Crystal record: Sc5Al2N7 (C2/m)

This crystal was built from Sc5In2N7 (C2/m; itself made from ScN by substitution) by replacing In by Al.

The geometry is from PBE (VASP, 520 eV cutoff) under symmetry constraints. Values from the machine-learned potential SevenNet-l3i5 follow a separate relaxation.

Computing times, on virtual CPUs of a shared server
Method | k-points | One run
PBE (VASP) | 8×8×3 | 3.5 min on 4 CPUs
SevenNet-l3i5 | n/a | 1.6 s on 1 CPU
One run is the wall time to compute the 14-atom cell from scratch, at fixed geometry with those k-points, plus any analysis of its bands, orbitals and charges, which differs between methods.

The crystal is monoclinic (C2/m). Its primitive cell in extended XYZ format, in Å:
14
Lattice="5.1753 -1.5638 0.0105 5.1753 1.5638 0.0105 -0.9221 0 9.2833" pbc="T T T"
N 9.388 0 2.112
N 1.947 0 3.458
N 4.714 0 4.652
N 7.481 0 5.847
N 0.041 0 7.192
N 2.842 0 8.615
N 6.586 0 0.689
Sc 0 0 0
Sc 2.82 0 1.388
Sc 5.646 0 2.761
Sc 3.782 0 6.543
Sc 6.609 0 7.916
Al 8.443 0 4.01
Al 0.986 0 5.295

Sc has 6 N at 2.11 to 2.30 Å; Al has 6 N at 2.07 to 2.23 Å.

Band gap (eV): PBE gives 0.27
Formation energy (eV/atom): PBE gives −1.637, SevenNet-l3i5 gives −1.675
Volume per atom (Å³): PBE gives 10.74, SevenNet-l3i5 gives 10.71
Bulk modulus (GPa): SevenNet-l3i5 gives 203

A sample of this composition has been made, with a cell that fits Fm-3m (Höglund et al., 2009).

At 0 K, SevenNet-l3i5 finds it unstable, with imaginary vibration at the zone centre (down to 153i cm⁻¹).